Hexagonal Co2MoVSb4 from first principles

This crystal was derived from Co2MoVP4 (P-6m2; itself made from CoMoP2 by substitution) by replacing P by Sb.

The geometry is from LDA (VASP, 500 eV cutoff) under symmetry constraints. Single-point runs followed with r2SCAN (VASP). Values from the machine-learned potential PET-OMat-S follow a separate relaxation.

Computing times, on virtual CPUs of a shared server
Method | k-points | One run
LDA (VASP) | 12×12×3 | 2.8 min on 1 CPU
r2SCAN (VASP) | 12×12×3 | 4.7 min on 4 CPUs
PET-OMat-S | n/a | under 1 s on 1 CPU
One run is the wall time to compute the 8-atom cell from scratch, at fixed geometry with those k-points, plus any analysis of its bands, orbitals and charges, which differs between methods.

The density of states is a broadened average over interpolated bands, and can be 20% or more from the value at the Fermi level itself. The properties listed below are for a state with no moment on Co.

data_Co2MoVSb4
_symmetry_space_group_name_H-M 'P-6m2'
_symmetry_Int_Tables_number 187
_cell_length_a 3.675
_cell_length_b 3.675
_cell_length_c 11.915
_cell_angle_alpha 90
_cell_angle_beta 90
_cell_angle_gamma 120
loop_
_atom_site_label
_atom_site_fract_x
_atom_site_fract_y
_atom_site_fract_z
Sb1 0.3333 0.6667 0.1437
Sb2 0.6667 0.3333 0.3628
V1 0 0 0.5
Co1 0 0 0.2513
Mo1 0 0 0

At 0 K, PET-OMat-S finds no imaginary vibration in a supercell of 32 atoms.

Property | LDA | PET-OMat-S | r2SCAN
Formation energy (eV/atom) | −0.055 | 0.030 | n/a
Volume per atom (Å³) | 17.42 | 18.47 | n/a
Bulk modulus (GPa) | n/a | 124 | n/a
Density of states at E_F (states/eV per atom) | 0.68 | n/a | 0.61

It has no band gap in LDA, and the states at the Fermi level are mainly Co d and V d. Local-orbital PW91 in the program SIESTA disagrees on the formation energy, giving 0.155 eV/atom.